Relaxed structures: BeCd4S2Te3

In BeCd4S2Te3, a fraction x of the Be atoms was replaced by Zn. Every composition used one cell of 20 atoms with 2 of these sites, and the atoms and the lattice relaxed.

BeCd4S2Te3 (Cm), relaxed in HSE06 (VASP):
{"group": "Cm", "cell": {"a": 7.466, "b": 4.312, "c": 17.933, "beta": 97.99}, "sites": [["Be", "2a", 0.1965, 0, 0.5895], ["Cd", "2a", 0.097, 0.5, 0.791], ["Cd", "2a", 0.3099, 0.5, 0.4301], ["Cd", "2a", 0.4008, 0, 0.2032], ["Cd", "2a", 0.4927, 0.5, 0.9776], ["S", "2a", 0.1578, 0, 0.4735], ["S", "2a", 0.4452, 0.5, 0.8356], ["Te", "2a", 0.044, 0.5, 0.6319], ["Te", "2a", 0.257, 0.5, 0.2715], ["Te", "2a", 0.3489, 0, 0.046]]}

BeCd4S2Te3 (Cm), relaxed in PBEsol (VASP):
{"group": "Cm", "cell": {"a": 7.389, "b": 4.278, "c": 17.764, "beta": 97.94}, "sites": [["Be", "2a", 0.1963, 0, 0.5905], ["Cd", "2a", 0.0973, 0.5, 0.7913], ["Cd", "2a", 0.3089, 0.5, 0.4301], ["Cd", "2a", 0.4017, 0, 0.2028], ["Cd", "2a", 0.4926, 0.5, 0.9772], ["S", "2a", 0.1571, 0, 0.4733], ["S", "2a", 0.4455, 0.5, 0.8351], ["Te", "2a", 0.0435, 0.5, 0.6321], ["Te", "2a", 0.2581, 0.5, 0.2716], ["Te", "2a", 0.349, 0, 0.0459]]}

BeCd4S2Te3 (Cm), relaxed in r2SCAN (VASP):
{"group": "Cm", "cell": {"a": 7.465, "b": 4.318, "c": 17.922, "beta": 97.94}, "sites": [["Be", "2a", 0.1964, 0, 0.5896], ["Cd", "2a", 0.0975, 0.5, 0.7914], ["Cd", "2a", 0.3096, 0.5, 0.43], ["Cd", "2a", 0.4013, 0, 0.203], ["Cd", "2a", 0.492, 0.5, 0.9775], ["S", "2a", 0.1576, 0, 0.4733], ["S", "2a", 0.4457, 0.5, 0.8355], ["Te", "2a", 0.0439, 0.5, 0.6323], ["Te", "2a", 0.2577, 0.5, 0.2715], ["Te", "2a", 0.3483, 0, 0.0459]]}

BeZnCd8S4Te6 (Pm), relaxed in PBEsol (VASP):
{"group": "Pm", "cell": {"a": 7.451, "b": 4.311, "c": 17.837, "beta": 98.0}, "sites": [["Be", "1b", 0.3034, 0.5, 0.4101], ["Cd", "1a", 0.0094, 0, 0.0188], ["Cd", "1a", 0.1924, 0, 0.5711], ["Cd", "1a", 0.3996, 0, 0.2066], ["Cd", "1a", 0.598, 0, 0.8006], ["Cd", "1b", 0.0992, 0.5, 0.7952], ["Cd", "1b", 0.5065, 0.5, 0.0237], ["Cd", "1b", 0.6896, 0.5, 0.575], ["Cd", "1b", 0.9042, 0.5, 0.2032], ["S", "1a", 0.0543, 0, 0.1608], ["S", "1a", 0.8445, 0, 0.5368], ["S", "1b", 0.3429, 0.5, 0.527], ["S", "1b", 0.5548, 0.5, 0.1657], ["Te", "1a", 0.2456, 0, 0.7295], ["Te", "1a", 0.4401, 0, 0.3654], ["Te", "1a", 0.6508, 0, 0.957], ["Te", "1b", 0.1539, 0.5, 0.9525], ["Te", "1b", 0.7405, 0.5, 0.7334], ["Te", "1b", 0.97, 0.5, 0.362], ["Zn", "1a", 0.8006, 0, 0.4055]]}

BeZnCd8S4Te6 (Pm), relaxed in r2SCAN (VASP):
{"group": "Pm", "cell": {"a": 7.523, "b": 4.351, "c": 17.995, "beta": 98.01}, "sites": [["Be", "1b", 0.3036, 0.5, 0.4111], ["Cd", "1a", 0.0087, 0, 0.0188], ["Cd", "1a", 0.1917, 0, 0.5713], ["Cd", "1a", 0.3998, 0, 0.2068], ["Cd", "1a", 0.5983, 0, 0.8003], ["Cd", "1b", 0.099, 0.5, 0.7954], ["Cd", "1b", 0.5061, 0.5, 0.0235], ["Cd", "1b", 0.6902, 0.5, 0.5748], ["Cd", "1b", 0.9041, 0.5, 0.2032], ["S", "1a", 0.0544, 0, 0.1608], ["S", "1a", 0.8445, 0, 0.5362], ["S", "1b", 0.3429, 0.5, 0.5272], ["S", "1b", 0.5548, 0.5, 0.1654], ["Te", "1a", 0.2454, 0, 0.7297], ["Te", "1a", 0.4412, 0, 0.3654], ["Te", "1a", 0.6505, 0, 0.9569], ["Te", "1b", 0.1533, 0.5, 0.9528], ["Te", "1b", 0.7408, 0.5, 0.7332], ["Te", "1b", 0.9697, 0.5, 0.3619], ["Zn", "1a", 0.8011, 0, 0.4052]]}

ZnCd4S2Te3 (Cm), relaxed in HSE06 (VASP):
{"group": "Cm", "cell": {"a": 7.595, "b": 4.387, "c": 18.141, "beta": 98.02}, "sites": [["Cd", "2a", 0.0997, 0.5, 0.7994], ["Cd", "2a", 0.3078, 0.5, 0.4224], ["Cd", "2a", 0.4, 0, 0.2012], ["Cd", "2a", 0.4934, 0.5, 0.9811], ["S", "2a", 0.1545, 0, 0.4623], ["S", "2a", 0.4465, 0.5, 0.8397], ["Te", "2a", 0.0475, 0.5, 0.6415], ["Te", "2a", 0.2547, 0.5, 0.2648], ["Te", "2a", 0.3481, 0, 0.0448], ["Zn", "2a", 0.1978, 0, 0.5928]]}

ZnCd4S2Te3 (Cm), relaxed in PBEsol (VASP):
{"group": "Cm", "cell": {"a": 7.507, "b": 4.347, "c": 17.941, "beta": 97.96}, "sites": [["Cd", "2a", 0.0998, 0.5, 0.7993], ["Cd", "2a", 0.3075, 0.5, 0.4232], ["Cd", "2a", 0.4003, 0, 0.2011], ["Cd", "2a", 0.4927, 0.5, 0.9804], ["S", "2a", 0.1542, 0, 0.4626], ["S", "2a", 0.4466, 0.5, 0.8389], ["Te", "2a", 0.0476, 0.5, 0.6412], ["Te", "2a", 0.2553, 0.5, 0.2654], ["Te", "2a", 0.3478, 0, 0.0448], ["Zn", "2a", 0.1982, 0, 0.5931]]}

ZnCd4S2Te3 (Cm), relaxed in r2SCAN (VASP):
{"group": "Cm", "cell": {"a": 7.578, "b": 4.385, "c": 18.099, "beta": 97.98}, "sites": [["Cd", "2a", 0.0998, 0.5, 0.799], ["Cd", "2a", 0.3076, 0.5, 0.4233], ["Cd", "2a", 0.4005, 0, 0.2013], ["Cd", "2a", 0.4931, 0.5, 0.9806], ["S", "2a", 0.1543, 0, 0.4629], ["S", "2a", 0.4466, 0.5, 0.839], ["Te", "2a", 0.047, 0.5, 0.6409], ["Te", "2a", 0.2554, 0.5, 0.2655], ["Te", "2a", 0.348, 0, 0.0448], ["Zn", "2a", 0.1976, 0, 0.5928]]}
